Relaxed structures: TiReS2Se2

Biaxial strain was applied to TiReS2Se2 in the (001) plane. Positive strain is tensile. Indices refer to the conventional cell of the ordered crystal (Pm). The atoms and the rest of the lattice relaxed, so that the only stress is the imposed one.

TiReS2Se2 (Pm), -2% biaxial strain in the (001) plane, relaxed in PBE+D3(BJ) (GPAW):
{"group": "Pm", "cell": {"a": 5.713, "b": 3.111, "c": 12.395, "beta": 91.36}, "sites": [["Re", "1a", 0.2916, 0, 0.2438], ["Re", "1b", 0.8728, 0.5, 0.2446], ["S", "1a", 0.3373, 0, 0.6284], ["S", "1a", 0.6465, 0, 0.1345], ["S", "1b", 0.1585, 0.5, 0.1104], ["S", "1b", 0.8493, 0.5, 0.8716], ["Se", "1a", 0.35, 0, 0.889], ["Se", "1a", 0.6542, 0, 0.3708], ["Se", "1b", 0.1709, 0.5, 0.3952], ["Se", "1b", 0.8351, 0.5, 0.6108], ["Ti", "1a", 0.6672, 0, 0.753], ["Ti", "1b", 0.1665, 0.5, 0.7477]]}

TiReS2Se2 (Pm), -1% biaxial strain in the (001) plane, relaxed in PBE+D3(BJ) (GPAW):
{"group": "Pm", "cell": {"a": 5.771, "b": 3.143, "c": 12.313, "beta": 91.27}, "sites": [["Re", "1a", 0.2924, 0, 0.2441], ["Re", "1b", 0.8727, 0.5, 0.2447], ["S", "1a", 0.3373, 0, 0.6283], ["S", "1a", 0.647, 0, 0.1349], ["S", "1b", 0.1594, 0.5, 0.1113], ["S", "1b", 0.8485, 0.5, 0.8716], ["Se", "1a", 0.3488, 0, 0.8887], ["Se", "1a", 0.6542, 0, 0.3705], ["Se", "1b", 0.171, 0.5, 0.3944], ["Se", "1b", 0.835, 0.5, 0.6108], ["Ti", "1a", 0.6672, 0, 0.753], ["Ti", "1b", 0.1665, 0.5, 0.7477]]}

TiReS2Se2 (Pm), +1% biaxial strain in the (001) plane, relaxed in PBE+D3(BJ) (GPAW):
{"group": "Pm", "cell": {"a": 5.888, "b": 3.206, "c": 12.138, "beta": 91.02}, "sites": [["Re", "1a", 0.2966, 0, 0.2443], ["Re", "1b", 0.87, 0.5, 0.2445], ["S", "1a", 0.3372, 0, 0.6281], ["S", "1a", 0.6495, 0, 0.1347], ["S", "1b", 0.1618, 0.5, 0.1135], ["S", "1b", 0.8461, 0.5, 0.8718], ["Se", "1a", 0.3448, 0, 0.8884], ["Se", "1a", 0.6549, 0, 0.3706], ["Se", "1b", 0.1714, 0.5, 0.3919], ["Se", "1b", 0.834, 0.5, 0.6112], ["Ti", "1a", 0.6673, 0, 0.7531], ["Ti", "1b", 0.1666, 0.5, 0.748]]}

TiReS2Se2 (Pm), +2% biaxial strain in the (001) plane, relaxed in PBE+D3(BJ) (GPAW):
{"group": "Pm", "cell": {"a": 5.946, "b": 3.238, "c": 12.046, "beta": 90.86}, "sites": [["Re", "1a", 0.3002, 0, 0.2442], ["Re", "1b", 0.8673, 0.5, 0.2442], ["S", "1a", 0.3369, 0, 0.628], ["S", "1a", 0.6515, 0, 0.1339], ["S", "1b", 0.163, 0.5, 0.115], ["S", "1b", 0.8447, 0.5, 0.8722], ["Se", "1a", 0.3422, 0, 0.8884], ["Se", "1a", 0.656, 0, 0.3711], ["Se", "1b", 0.1715, 0.5, 0.3901], ["Se", "1b", 0.833, 0.5, 0.6115], ["Ti", "1a", 0.6671, 0, 0.7533], ["Ti", "1b", 0.1663, 0.5, 0.7481]]}

TiReS2Se2 (Pm), +2% biaxial strain in the (001) plane, other dimensions held, relaxed in PBE+D3(BJ) (GPAW):
{"group": "Pm", "cell": {"a": 5.946, "b": 3.238, "c": 12.23, "beta": 91.18}, "sites": [["Re", "1a", 0.2985, 0, 0.2448], ["Re", "1b", 0.8681, 0.5, 0.2449], ["S", "1a", 0.3361, 0, 0.6293], ["S", "1a", 0.6493, 0, 0.1364], ["S", "1b", 0.1611, 0.5, 0.1168], ["S", "1b", 0.8463, 0.5, 0.8697], ["Se", "1a", 0.3448, 0, 0.8865], ["Se", "1a", 0.6564, 0, 0.3696], ["Se", "1b", 0.1723, 0.5, 0.3892], ["Se", "1b", 0.8329, 0.5, 0.6124], ["Ti", "1a", 0.6675, 0, 0.7524], ["Ti", "1b", 0.1669, 0.5, 0.7478]]}
